Crystal record: Ni2In (P-3m1)

This crystal was modelled from Ni2In (P63/mmc) by relaxing it anew from a structure of space group P-3m1.

How was it computed?
The geometry is from r2SCAN (VASP, 450 eV cutoff) under symmetry constraints. Single-point runs followed with the hybrid HSE06 (VASP) and RPA@r2SCAN (VASP). Values from the machine-learned potential PET-OMat-S follow a separate relaxation.

Computing times, on virtual CPUs of a shared Intel Xeon server
Method | k-points | One run
r2SCAN (VASP) | 10×10×7 | 3.9 min on 2 CPUs
rSCAN (VASP) | 10×10×7 | 8 min on 1 CPU
mBEEF (VASP) | 10×10×7 | 3.7 min on 4 CPUs
HSE06 (VASP) | 8×8×6 | 12 min on 16 CPUs
RPA@r2SCAN (VASP) | n/a | 80 min on 16 CPUs
PET-OMat-S | n/a | under 1 s on 1 CPU
One run is the wall time to compute the 6-atom cell from scratch, at fixed geometry with those k-points, plus any analysis of its bands, orbitals and charges, which differs between methods. HSE06 (VASP) takes its exact exchange from every second k-point along each axis. The RPA's time for a cell covers about twenty starts of its program, on the primitive cell and several k-meshes, which count as one run.

A machine-learned potential finds that this structure, once disturbed, distorts and gains at least 20 meV per atom. The properties listed below are for a state with no moment on Ni. The RPA's numerical error is about 5 meV per atom in a crystal with a clear gap and 15 in one without, or at times three times that, so it doesn't resolve smaller differences. Its formation energies count from magnetic elements whose own energies can be 0.1 to 0.2 eV per atom off. HSE06 tends to make a metal's bands too wide and its moments too large, so a GGA is often nearer to measurement. The density of states is a broadened average over interpolated bands, and can be 20% or more from the value at the Fermi level itself.

Where are the atoms?
The crystal is trigonal (P-3m1). Its primitive cell in extended XYZ format, in Å:
6
Lattice="4.2263 0 0 -2.1132 3.6601 0 0 0 5.2378" pbc="T T T"
Ni 0 0 0
Ni 0 0 2.619
Ni 0 2.44 0.916
Ni 2.113 1.22 4.322
In 0 2.44 3.63
In 2.113 1.22 1.608

What does the calculation predict?
Property | Method and value
Formation energy (eV/atom) | r2SCAN gives −0.050, RPA@r2SCAN gives −0.059, PET-OMat-S gives −0.045
Volume per atom (Å³) | r2SCAN gives 13.50, PET-OMat-S gives 13.88
Density of states at E_F (states/eV per atom) | r2SCAN gives 0.65, HSE06 gives 0.40

It has no band gap in r2SCAN, and the states at the Fermi level are mainly Ni d. It has none in HSE06 either.

What is known of its stability?
At 0 K, PET-OMat-S finds almost no stiffness against one strain. In RPA@r2SCAN (VASP), at the r2SCAN geometry, another structure, of space group Fd-3m, lies 10 meV/atom higher.